Tetragonal MoMnZn2 from first principles

MoMnZn2 was derived from MoFeZn2 (P4/mmm; itself made from MnZn by substitution) by replacing Fe by Mn.

PBE: plane-wave DFT (Quantum ESPRESSO), gave the structure
MACE-MPA-0: machine-learned potential, relaxed for itself
PBEsol: plane-wave DFT (VASP), relaxed for itself

Computing times, on virtual CPUs of a shared server
Method | k-points | One run
PBE (Quantum ESPRESSO) | 15×15×5 | 98 s on 8 CPUs
PBEsol (VASP) | 15×15×5 | not given
TPSS (VASP) | 15×15×5 | not given
MACE-MPA-0 | n/a | under 1 s on 1 CPU
One run is the wall time to compute the 4-atom cell from scratch, at fixed geometry with those k-points, plus any analysis of its bands, orbitals and charges, which differs between methods.

The density of states is a broadened average over interpolated bands, and can be 20% or more from the value at the Fermi level itself. The formation energy's elemental references include antiferromagnetic fcc Mn. The spins were started parallel, and another order may lie lower.

The crystal is tetragonal (P4/mmm). Its primitive cell in JSON:
{"lattice_angstrom": [[2.6631, 0.0, 0.0], [0.0, 2.6631, 0.0], [0.0, 0.0, 7.9897]], "species": ["Mn", "Zn", "Zn", "Mo"], "fractional": [[0.0, 0.0, 0.5], [0.5, 0.5, 0.2625], [0.5, 0.5, 0.7375], [0.0, 0.0, 0.0]]}

Property | Method and value
Formation energy (eV/atom) | PBE gives 0.106, MACE-MPA-0 gives 0.052, PBEsol gives 0.120
Spin moment per atom (μB) | PBE gives 0.75, PBEsol gives 0.70
Volume per atom (Å³) | PBE gives 14.17, MACE-MPA-0 gives 14.19, PBEsol gives 13.56
Bulk modulus (GPa) | MACE-MPA-0 gives 151
Density of states at E_F (states/eV per atom) | PBE gives 0.66, PBEsol gives 0.61
Highest phonon at Γ (cm⁻¹) | MACE-MPA-0 gives 257

It has no band gap in PBE, and the states at the Fermi level are mainly Mn d and Mo d. All-electron LDA+SOC in the program Elk has no result, as it failed a test of convergence.

At 0 K, PBE in the program VASP finds no imaginary vibration at the zone centre. In PBE it is unstable against its elements.